Computed properties of CaHf2W2S6 (P4/mmm)

CaHf2W2S6 was derived from BaHf2W2S6 (P4/mmm; itself made from BaNb4O6 by substitution) by replacing Ba by Ca.

How was it computed?
Structure relaxed by PBEsol in the program VASP. Relaxed separately: the machine-learned potential PET-OMAD-S.

Computing times, on virtual CPUs of a shared server
Method | k-points | One run
PBEsol (VASP) | 6×6×3 | 5.6 min on 1 CPU
PET-OMAD-S | n/a | under 1 s on 1 CPU
One run is the wall time to compute the 11-atom cell from scratch, at fixed geometry with those k-points, plus any analysis of its bands, orbitals and charges, which differs between methods.

A machine-learned potential finds that this structure, once disturbed, distorts and gains at least 112 meV per atom. The density of states is a broadened average over interpolated bands, and can be 20% or more from the value at the Fermi level itself. The formation energy's elemental references include the S8 molecule.

Where are the atoms?
The crystal is tetragonal (P4/mmm). Its primitive cell in extended XYZ format, in Å:
11
Lattice="4.7891 0 0 0 4.7891 0 0 0 9.1038" pbc="T T T"
S 2.395 2.395 0
S 2.395 0 2.14
S 0 2.395 2.14
S 2.395 0 6.964
S 0 2.395 6.964
S 0 0 4.552
Ca 0 0 0
Hf 2.395 2.395 2.585
Hf 2.395 2.395 6.519
W 2.395 0 4.552
W 0 2.395 4.552

What does the calculation predict?
Property | Method and value
Formation energy (eV/atom) | PBEsol gives −0.984, PET-OMAD-S gives −0.986
Volume per atom (Å³) | PBEsol gives 18.98, PET-OMAD-S gives 18.89
Bulk modulus (GPa) | PET-OMAD-S gives 99
Density of states within 0.4 eV of E_F (states/eV per atom) | PBEsol gives 0.32

It has no band gap in PBEsol, and the states at the Fermi level are mainly W d.

What is known of its stability?
At 0 K, PET-OMAD-S finds it unstable, with imaginary vibration at the zone centre (down to 101i cm⁻¹).